Relaxed structures: Co3Cu2

A uniaxial stress strained Co3Cu2 along [0001]. Positive strain is tensile. The atoms and the rest of the lattice relaxed, so that the only stress is the imposed one.

Co3Cu2 (P-3m1), +1.2% uniaxial strain along [0001], spin-polarized, relaxed in PBEsol (VASP):
{"group": "P-3m1", "cell": {"a": 2.465, "c": 20.515}, "sites": [["Co", "2d", "1/3", "2/3", 0.0481], ["Co", "2d", "1/3", "2/3", 0.2414], ["Co", "2d", "1/3", "2/3", 0.8538], ["Cu", "2d", "1/3", "2/3", 0.4481], ["Cu", "2d", "1/3", "2/3", 0.6558]]}

Co3Cu2 (P-3m1), +2.4% uniaxial strain along [0001], spin-polarized, relaxed in PBEsol (VASP):
{"group": "P-3m1", "cell": {"a": 2.459, "c": 20.759}, "sites": [["Co", "2d", "1/3", "2/3", 0.048], ["Co", "2d", "1/3", "2/3", 0.2407], ["Co", "2d", "1/3", "2/3", 0.8541], ["Cu", "2d", "1/3", "2/3", 0.4479], ["Cu", "2d", "1/3", "2/3", 0.6563]]}

Co3Cu2 (P-3m1), +3.6% uniaxial strain along [0001], spin-polarized, relaxed in PBEsol (VASP):
{"group": "P-3m1", "cell": {"a": 2.454, "c": 21.002}, "sites": [["Co", "2d", "1/3", "2/3", 0.0478], ["Co", "2d", "1/3", "2/3", 0.24], ["Co", "2d", "1/3", "2/3", 0.8545], ["Cu", "2d", "1/3", "2/3", 0.4477], ["Cu", "2d", "1/3", "2/3", 0.6569]]}

Co3Cu2 (P-3m1), +3.6% uniaxial strain along [0001], other dimensions held, spin-polarized, relaxed in PBEsol (VASP):
{"group": "P-3m1", "cell": {"a": 2.472, "c": 21.002}, "sites": [["Co", "2d", "1/3", "2/3", 0.0477], ["Co", "2d", "1/3", "2/3", 0.2398], ["Co", "2d", "1/3", "2/3", 0.8545], ["Cu", "2d", "1/3", "2/3", 0.4477], ["Cu", "2d", "1/3", "2/3", 0.657]]}
